Relaxed structures: SrIr2B2

One point defect at a time was put into SrIr2B2: B vacancy; Sr vacancy; Ir vacancy. The perfect cell has 30 atoms. Its lattice was held, and the atoms relaxed.

A neutral B vacancy in SrIr2B2 (Fddd), 30-atom cell, relaxed in r2SCAN:
29
Lattice="0 -4.7087 -5.3546 0 -4.7087 5.3546 -9.0958 4.7087 0" pbc="T T T"
Ir -4.556 -2.339 -4.079
Ir -0.067 -4.721 -4.011
B -1.542 -5.428 -2.714
B -4.54 -3.987 -2.678
Sr -1.504 -2.355 -2.675
Sr -7.58 -2.297 -2.677
B -4.522 -0.719 -2.641
Ir -3.03 -4.718 -1.409
Ir -1.508 -7.047 -1.276
Ir -4.537 -2.385 -1.268
Ir -5.997 -0.013 -1.343
Ir -7.581 2.354 -1.25
B -0.023 -7.77 0.037
B -3.032 -6.348 0
Sr -6.102 -4.711 0.009
B -3.032 -3.075 0
B -6.058 -1.623 0.009
B -0.006 -1.623 -0.009
Sr -9.058 -0.003 -0.009
Sr -3.032 0.007 0
B -6.041 1.647 -0.037
Ir -7.579 -2.354 1.25
Ir -1.527 -2.385 1.268
Ir -3.034 -4.718 1.409
Ir -6.061 0.015 1.433
B -1.524 -3.987 2.678
Sr -4.56 -2.355 2.675
B -7.58 -0.766 2.677
Ir -0.003 -4.694 3.921

A neutral B vacancy in SrIr2B2 (Fddd), 30-atom cell, relaxed in PBEsol:
29
Lattice="0 -4.675 -5.3356 0 -4.675 5.3356 -9.0538 4.675 0" pbc="T T T"
Ir -4.536 -2.322 -4.064
Ir -0.036 -4.68 -3.973
B -1.532 -5.378 -2.702
B -4.522 -3.967 -2.673
Sr -7.545 -2.303 -2.668
Sr -1.497 -2.335 -2.666
B -4.503 -0.703 -2.634
Ir -3.015 -4.679 -1.398
Ir -5.999 -0.005 -1.362
Ir -1.5 -6.997 -1.272
Ir -4.521 -2.362 -1.273
Ir -7.553 2.327 -1.258
B -0.018 -7.709 0.04
B -3.018 -6.309 0
Sr -6.07 -4.682 0.001
B -3.018 -3.038 0
B -6.039 -1.619 -0.003
Sr -9.019 -0.007 -0.001
Sr -3.018 0.008 0
B -6.018 1.641 -0.04
B -9.051 3.056 0.003
Ir -1.515 -2.362 1.273
Ir -7.537 -2.348 1.258
Ir -3.02 -4.679 1.398
Ir -6.034 0.012 1.408
B -1.514 -3.967 2.673
Sr -4.539 -2.335 2.666
B -7.545 -0.754 2.668
Ir -0.002 -4.663 3.927

A neutral Sr vacancy in SrIr2B2 (Fddd), 30-atom cell, relaxed in r2SCAN:
{"group": "F222", "cell": {"a": 9.417, "b": 10.709, "c": 18.192}, "sites": [["B", "8e", 0.1769, 0, 0], ["B", "8j", 0.0743, 0.25, 0.75], ["B", "16k", 0.0765, 0.25, 0.0836], ["B", "16k", 0.1713, 0.0033, 0.6656], ["Ir", "8f", 0, 0.131, 0], ["Ir", "8i", 0.25, 0.1205, 0.75], ["Ir", "16k", 0.0024, 0.1327, 0.3321], ["Ir", "16k", 0.2491, 0.1187, 0.0845], ["Sr", "4b", 0, 0, 0.5], ["Sr", "8g", 0, 0, 0.1691], ["Sr", "8h", 0.25, 0.25, 0.5826]]}

A neutral Sr vacancy in SrIr2B2 (Fddd), 30-atom cell, relaxed in PBEsol:
{"group": "F222", "cell": {"a": 9.35, "b": 10.671, "c": 18.108}, "sites": [["B", "8e", 0.1778, 0, 0], ["B", "8j", 0.0733, 0.25, 0.75], ["B", "16k", 0.0754, 0.2499, 0.4165], ["B", "16k", 0.1724, 0.0032, 0.6656], ["Ir", "8f", 0, 0.1304, 0], ["Ir", "8i", 0.25, 0.1209, 0.75], ["Ir", "16k", 0.0025, 0.1321, 0.3322], ["Ir", "16k", 0.2491, 0.1193, 0.0844], ["Sr", "4b", 0, 0, 0.5], ["Sr", "8g", 0, 0, 0.1691], ["Sr", "8h", 0.25, 0.25, 0.5826]]}

A neutral Ir vacancy in SrIr2B2 (Fddd), 30-atom cell, relaxed in r2SCAN:
29
Lattice="0 -4.7087 -5.3546 0 -4.7087 5.3546 -9.0958 4.7087 0" pbc="T T T"
Ir -4.55 -2.314 -4.093
Ir -0.039 -4.761 -3.98
B -1.55 -5.436 -2.699
B -4.514 -3.981 -2.699
Sr -7.58 -2.354 -2.711
Sr -1.5 -2.427 -2.676
B -4.582 -0.679 -2.721
B -7.767 0.701 -2.587
Ir -6.106 0.046 -1.46
Ir -3.032 -4.709 -1.398
Ir -1.509 -7.084 -1.287
Ir -4.555 -2.334 -1.287
Ir -7.58 2.354 -1.315
B -0.038 -1.705 -0.059
B -6.026 1.705 -0.059
B -0.282 -8.018 0.039
B -3.029 -6.345 -0.005
B -3.035 -3.072 -0.005
B -5.782 -1.399 0.039
Sr -3.032 0 -0.033
Sr -6.152 -4.535 0.162
Sr -9.008 -0.174 0.162
Ir -1.514 -2.395 1.261
Ir -3.032 -4.709 1.393
Ir -6.025 0.052 1.375
B -1.482 -4.03 2.634
Sr -4.564 -2.282 2.679
B -7.393 -0.701 2.768
Ir -9.054 -0.046 3.895

A neutral Ir vacancy in SrIr2B2 (Fddd), 30-atom cell, relaxed in PBEsol:
29
Lattice="0 -4.675 -5.3356 0 -4.675 5.3356 -9.0538 4.675 0" pbc="T T T"
Ir -4.528 -2.299 -4.075
Ir -0.036 -4.729 -3.97
B -1.542 -5.387 -2.689
B -4.494 -3.963 -2.689
Sr -1.493 -2.409 -2.668
Sr -7.545 -2.337 -2.706
B -4.558 -0.666 -2.707
B -7.734 0.689 -2.577
Ir -3.018 -4.675 -1.388
Ir -6.079 0.043 -1.449
Ir -1.501 -7.03 -1.291
Ir -4.535 -2.32 -1.291
Ir -7.545 2.337 -1.313
B -0.042 -1.7 -0.062
B -5.994 1.7 -0.062
B -0.266 -7.942 0.04
B -3.012 -6.311 -0.007
B -3.024 -3.039 -0.007
B -5.77 -1.408 0.04
Sr -3.018 0 -0.036
Sr -6.122 -4.498 0.173
Sr -8.967 -0.177 0.173
Ir -1.508 -2.376 1.261
Ir -3.018 -4.675 1.382
Ir -6 0.054 1.366
B -1.478 -4.008 2.628
Sr -4.543 -2.266 2.667
B -7.355 -0.689 2.759
Ir -9.011 -0.043 3.887
